Relaxed structures: Nb2NiGe2

Films of Nb2NiGe2 with (100) faces were cut to different thicknesses. Each has the bulk's composition, and bare surfaces. Indices refer to the conventional cell of the ordered crystal (C2/m). The in-plane lattice was held at the bulk's, and all atoms relaxed.

Nb2NiGe2 (C2/m), relaxed in PBEsol:
{"group": "C2/m", "cell": {"a": 9.661, "b": 3.761, "c": 9.252, "beta": 117.64}, "sites": [["Ge", "4i", 0.0329, 0.5, 0.3856], ["Ge", "4i", 0.1507, 0.5, 0.0635], ["Nb", "4i", 0.0149, 0, 0.1765], ["Nb", "4i", 0.1914, 0, 0.606], ["Ni", "4i", 0.206, 0.5, 0.8402]]}

The (100) surface of Nb2NiGe2 (C2/m), 4.3 Å film, relaxed in r2SCAN:
10
Lattice="3.7715 0 0 0 9.3257 0 0 0 17.0246" pbc="T T F"
Ge 1.886 3.761 6.637
Nb 0 1.952 6.873
Ge 1.886 9.261 7.23
Nb 0 4.864 8.134
Ni 1.886 7.278 8.498
Ni 0 9.115 8.526
Nb 1.886 2.203 8.891
Ge 0 7.131 9.795
Nb 1.886 5.115 10.151
Ge 0 3.306 10.388

The (100) surface of Nb2NiGe2 (C2/m), 4.3 Å film, relaxed in PBEsol:
10
Lattice="3.7611 0 0 0 9.2518 0 0 0 17.0246" pbc="T T F"
Ge 1.881 3.751 6.647
Nb 0 1.951 6.899
Ge 1.881 9.179 7.22
Nb 0 4.837 8.146
Ni 1.881 7.202 8.488
Ni 0 9.061 8.536
Nb 1.881 2.174 8.878
Ge 0 7.084 9.805
Nb 1.881 5.059 10.126
Ge 0 3.26 10.377

The (100) surface of Nb2NiGe2 (C2/m), 8.6 Å film, relaxed in r2SCAN:
20
Lattice="3.7715 0 0 0 9.3257 0 0 0 21.3039" pbc="T T F"
Ge 1.886 3.646 6.664
Nb 0 1.809 6.864
Ge 1.886 9.119 7.387
Ni 1.886 6.732 8.033
Nb 0 4.771 8.098
Ni 0 0.172 8.828
Nb 1.886 2.195 9.008
Ge 0 7.206 9.295
Ge 0 3.624 10.415
Nb 1.886 5.489 10.527
Nb 1.886 8.645 10.776
Ge 0 1.185 10.889
Ge 0 6.928 12.009
Nb 1.886 2.613 12.296
Ni 0 4.636 12.476
Nb 0 0.037 13.205
Ni 1.886 7.401 13.271
Ge 1.886 5.015 13.917
Nb 0 3 14.44
Ge 1.886 1.162 14.64

The (100) surface of Nb2NiGe2 (C2/m), 8.6 Å film, relaxed in PBEsol:
20
Lattice="3.7611 0 0 0 9.2518 0 0 0 21.3039" pbc="T T F"
Ge 1.881 3.605 6.681
Nb 0 1.782 6.898
Ge 1.881 9.006 7.425
Ni 1.881 6.601 8.034
Nb 0 4.723 8.101
Ni 0 0.177 8.85
Nb 1.881 2.174 9.023
Ge 0 7.145 9.293
Ge 0 3.594 10.4
Nb 1.881 5.445 10.535
Nb 1.881 8.577 10.769
Ge 0 1.176 10.904
Ge 0 6.876 12.011
Nb 1.881 2.596 12.281
Ni 0 4.593 12.454
Nb 0 0.047 13.203
Ni 1.881 7.421 13.27
Ge 1.881 5.016 13.879
Nb 0 2.988 14.406
Ge 1.881 1.165 14.623

The (100) surface of Nb2NiGe2 (C2/m), 12.8 Å film, relaxed in r2SCAN:
30
Lattice="3.7715 0 0 0 9.3257 0 0 0 25.5832" pbc="T T F"
Ge 1.886 3.668 6.671
Nb 0 1.838 6.875
Ge 1.886 9.147 7.424
Ni 1.886 6.686 7.94
Nb 0 4.754 8.136
Ni 0 0.235 8.85
Nb 1.886 2.235 9.034
Ge 0 7.241 9.16
Nb 1.886 5.515 10.426
Ge 0 3.614 10.484
Nb 1.886 8.654 10.66
Ge 0 1.174 10.957
Ge 0 7 11.838
Nb 1.886 2.557 12.294
Ni 0 4.718 12.479
Ni 1.886 7.157 13.105
Nb 0 9.318 13.289
Ge 1.886 4.875 13.745
Ge 1.886 1.375 14.626
Nb 0 3.221 14.923
Ge 1.886 8.261 15.099
Nb 0 6.36 15.157
Ge 1.886 4.634 16.423
Nb 0 0.314 16.55
Ni 1.886 2.315 16.733
Nb 1.886 7.121 17.447
Ni 0 5.189 17.643
Ge 0 2.728 18.159
Nb 1.886 0.712 18.709
Ge 0 8.207 18.912

The (100) surface of Nb2NiGe2 (C2/m), 12.8 Å film, relaxed in PBEsol:
30
Lattice="3.7611 0 0 0 9.2518 0 0 0 25.5832" pbc="T T F"
Ge 1.881 3.637 6.7
Nb 0 1.819 6.915
Ge 1.881 9.04 7.46
Ni 1.881 6.565 7.944
Nb 0 4.7 8.16
Ni 0 0.241 8.875
Nb 1.881 2.214 9.06
Ge 0 7.18 9.16
Nb 1.881 5.467 10.445
Ge 0 3.584 10.491
Nb 1.881 8.586 10.666
Ge 0 1.158 10.981
Ge 0 6.948 11.833
Nb 1.881 2.541 12.286
Ni 0 4.679 12.487
Ni 1.881 7.102 13.097
Nb 0 9.24 13.297
Ge 1.881 4.833 13.751
Ge 1.881 1.371 14.602
Nb 0 3.195 14.917
Nb 0 6.314 15.139
Ge 1.881 8.197 15.092
Ge 1.881 4.601 16.423
Nb 0 0.315 16.523
Ni 1.881 2.288 16.708
Nb 1.881 7.08 17.424
Ni 0 5.216 17.639
Ge 0 2.741 18.123
Nb 1.881 0.71 18.668
Ge 0 8.144 18.883

The (100) surface of Nb2NiGe2 (C2/m), 17.1 Å film, relaxed in r2SCAN:
40
Lattice="3.7715 0 0 0 9.3257 0 0 0 29.8625" pbc="T T F"
Ge 1.886 3.66 6.659
Nb 0 1.831 6.872
Ge 1.886 9.135 7.421
Ni 1.886 6.688 7.93
Nb 0 4.764 8.113
Ni 0 0.23 8.848
Nb 1.886 2.226 9.017
Ge 0 7.244 9.154
Ge 0 3.603 10.449
Nb 1.886 5.511 10.41
Nb 1.886 8.664 10.661
Ge 0 1.172 10.959
Ge 0 7.023 11.844
Nb 1.886 2.536 12.318
Ni 0 4.725 12.416
Ni 1.886 7.231 13.116
Nb 0 0.018 13.313
Ge 1.886 4.918 13.642
Ge 1.886 1.365 14.689
Nb 0 3.244 14.805
Nb 0 6.372 15.058
Ge 1.886 8.252 15.174
Ge 1.886 4.698 16.22
Nb 0 0.273 16.55
Ni 1.886 2.386 16.746
Ni 0 4.892 17.447
Nb 1.886 7.08 17.545
Ge 0 2.593 18.019
Ge 0 8.444 18.903
Nb 1.886 0.953 19.201
Ge 0 6.014 19.414
Nb 1.886 4.105 19.452
Ge 0 2.373 20.709
Nb 1.886 7.39 20.846
Ni 0 0.06 21.014
Nb 0 4.852 21.749
Ni 1.886 2.928 21.932
Ge 1.886 0.482 22.442
Nb 0 7.785 22.991
Ge 1.886 5.956 23.204

The (100) surface of Nb2NiGe2 (C2/m), 17.1 Å film, relaxed in PBEsol:
40
Lattice="3.7611 0 0 0 9.2518 0 0 0 29.8625" pbc="T T F"
Ge 1.881 3.621 6.699
Nb 0 1.805 6.924
Ge 1.881 9.022 7.467
Ni 1.881 6.557 7.944
Nb 0 4.702 8.147
Ni 0 0.226 8.883
Nb 1.881 2.195 9.054
Ge 0 7.171 9.166
Nb 1.881 5.455 10.44
Ge 0 3.562 10.465
Nb 1.881 8.587 10.676
Ge 0 1.147 10.993
Ge 0 6.964 11.852
Nb 1.881 2.51 12.32
Ni 0 4.674 12.43
Ni 1.881 7.177 13.12
Nb 0 0.011 13.334
Ge 1.881 4.872 13.649
Ge 1.881 1.359 14.68
Nb 0 3.217 14.814
Nb 0 6.323 15.049
Ge 1.881 8.181 15.183
Ge 1.881 4.668 16.214
Nb 0 0.278 16.528
Ni 1.881 2.363 16.742
Ni 0 4.866 17.432
Nb 1.881 7.03 17.543
Ge 0 2.576 18.01
Ge 0 8.393 18.869
Nb 1.881 0.953 19.186
Nb 1.881 4.085 19.422
Ge 0 5.978 19.397
Ge 0 2.369 20.696
Nb 1.881 7.345 20.809
Ni 0 0.062 20.98
Nb 0 4.838 21.715
Ni 1.881 2.983 21.918
Ge 1.881 0.518 22.395
Nb 0 7.735 22.939
Ge 1.881 5.919 23.164
